Ta6Cu3Ag (Amm2)

Ta6Cu3Ag was derived from Ta3Au2 (I4/mmm) by replacing 25% of the Au by Ag in an ordered pattern, then replacing Au by Cu.

We optimised the atoms and lattice with plane-wave r2SCAN, keeping the symmetry. For comparison we relaxed it with the hybrid HSE06 and PBEsol.

Computing times, on virtual CPUs of a shared AMD EPYC server
Method | k-points | One run
r2SCAN | 7×7×7 | 2.8 min on 1 CPU
PBEsol | 7×7×7 | 97 s on 1 CPU
HSEsol+SOC | 7×7×7 | 8.6 min on 16 CPUs
HSE06 | 7×7×7 | 71 s on 12 CPUs
One run is the wall time to compute the 10-atom cell from scratch, at fixed geometry with those k-points, plus any analysis of its bands, orbitals and charges, which differs between methods.

HSE06 tends to make a metal's bands too wide and its moments too large, so a GGA is often nearer to measurement. The density of states is a broadened average over interpolated bands, and can be 20% or more from the value at the Fermi level itself.

data_Ta6Cu3Ag
_symmetry_space_group_name_H-M 'Amm2'
_symmetry_Int_Tables_number 38
_cell_length_a 4.651
_cell_length_b 4.651
_cell_length_c 14.851
_cell_angle_alpha 90
_cell_angle_beta 90
_cell_angle_gamma 90
loop_
_atom_site_label
_atom_site_fract_x
_atom_site_fract_y
_atom_site_fract_z
Ta1 0 0 0.002
Ta2 0.5 0 0.5003
Ta3 0 0 0.6058
Ta4 0.5 0 0.1098
Ta5 0.5 0 0.8945
Ta6 0 0 0.3949
Ag1 0 0 0.79
Cu1 0.5 0 0.2934
Cu2 0.5 0 0.7046
Cu3 0 0 0.2048

Property | r2SCAN | HSE06 | PBEsol
Formation energy (eV/atom) | 0.085 | 0.085 | 0.070
Volume per atom (Å³) | 16.06 | 16.21 | 15.79
Bulk modulus (GPa) | n/a | n/a | 194
Density of states at E_F (states/eV per atom) | 0.56 | 0.47 | 0.59
Shear modulus (GPa) | n/a | n/a | 71
Debye temperature from elasticity (K) | n/a | n/a | 294

It has no band gap in r2SCAN, and the states at the Fermi level are mainly Ta d. It has none in HSEsol+SOC or HSE06 either. The machine-learned potential PET-OMAD-S disagrees on the shear modulus, giving 51 GPa.

At 0 K, r2SCAN finds no imaginary vibration at the zone centre. In r2SCAN it is unstable against its elements.